Relaxed structures: Li2MgSi

In Li2MgSi, one Li atom in 16 (site 1 of 3) was replaced by Zn or Pt. All runs used one cell of 32 atoms, in which the atoms and the lattice relaxed.

Li2MgSi (P-43m), relaxed in r2SCAN (VASP):
{"group": "P-43m", "cell": {"a": 6.33}, "sites": [["Li", "1b", 0.5, 0.5, 0.5], ["Li", "3c", 0, 0.5, 0.5], ["Li", "4e", 0.272, 0.272, 0.728], ["Mg", "1a", 0, 0, 0], ["Mg", "3d", 0, 0, 0.5], ["Si", "4e", 0.2525, 0.2525, 0.2525]]}

Zn substituting for Li (site 1 of 3) in Li2MgSi (P-43m), 1 in 16, relaxed in r2SCAN (VASP):
{"group": "F-43m", "cell": {"a": 12.671}, "sites": [["Li", "4d", 0.25, 0.25, 0.75], ["Li", "16e", 0.1348, 0.1348, 0.3652], ["Li", "16e", 0.1376, 0.1376, 0.8624], ["Li", "24g", 0.0007, 0.25, 0.25], ["Mg", "4a", 0, 0, 0], ["Mg", "4b", 0, 0, 0.5], ["Mg", "24f", 0, 0, 0.2496], ["Si", "16e", 0.1265, 0.1265, 0.6264], ["Si", "16e", 0.1282, 0.1282, 0.1282], ["Zn", "4c", 0.25, 0.25, 0.25]]}

Zn substituting for Li (site 1 of 3) in Li2MgSi (P-43m), 1 in 16, relaxed in PBEsol (Quantum ESPRESSO):
{"group": "F-43m", "cell": {"a": 12.63}, "sites": [["Li", "4d", 0.25, 0.25, 0.75], ["Li", "16e", 0.134, 0.134, 0.366], ["Li", "16e", 0.1382, 0.1382, 0.8618], ["Li", "24g", 0.0012, 0.25, 0.25], ["Mg", "4a", 0, 0, 0], ["Mg", "4b", 0, 0, 0.5], ["Mg", "24f", 0, 0, 0.2493], ["Si", "16e", 0.1269, 0.1269, 0.6269], ["Si", "16e", 0.1288, 0.1288, 0.1288], ["Zn", "4c", 0.25, 0.25, 0.25]]}

Pt substituting for Li (site 1 of 3) in Li2MgSi (P-43m), 1 in 16, relaxed in r2SCAN (VASP):
{"group": "F-43m", "cell": {"a": 12.593}, "sites": [["Li", "4d", 0.25, 0.25, 0.75], ["Li", "16e", 0.1331, 0.1331, 0.3669], ["Li", "16e", 0.1375, 0.1375, 0.8625], ["Li", "24g", 0.0057, 0.25, 0.25], ["Mg", "4a", 0, 0, 0], ["Mg", "4b", 0, 0, 0.5], ["Mg", "24f", 0, 0, 0.2477], ["Pt", "4c", 0.25, 0.25, 0.25], ["Si", "16e", 0.1261, 0.1261, 0.6261], ["Si", "16e", 0.1298, 0.1298, 0.1298]]}

Pt substituting for Li (site 1 of 3) in Li2MgSi (P-43m), 1 in 16, relaxed in PBEsol (Quantum ESPRESSO):
{"group": "F-43m", "cell": {"a": 12.555}, "sites": [["Li", "4d", 0.25, 0.25, 0.75], ["Li", "16e", 0.1328, 0.1328, 0.3672], ["Li", "16e", 0.1378, 0.1378, 0.8622], ["Li", "24g", 0.0049, 0.25, 0.25], ["Mg", "4a", 0, 0, 0], ["Mg", "4b", 0, 0, 0.5], ["Mg", "24f", 0, 0, 0.2474], ["Pt", "4c", 0.25, 0.25, 0.25], ["Si", "16e", 0.1266, 0.1266, 0.6266], ["Si", "16e", 0.1307, 0.1307, 0.1307]]}
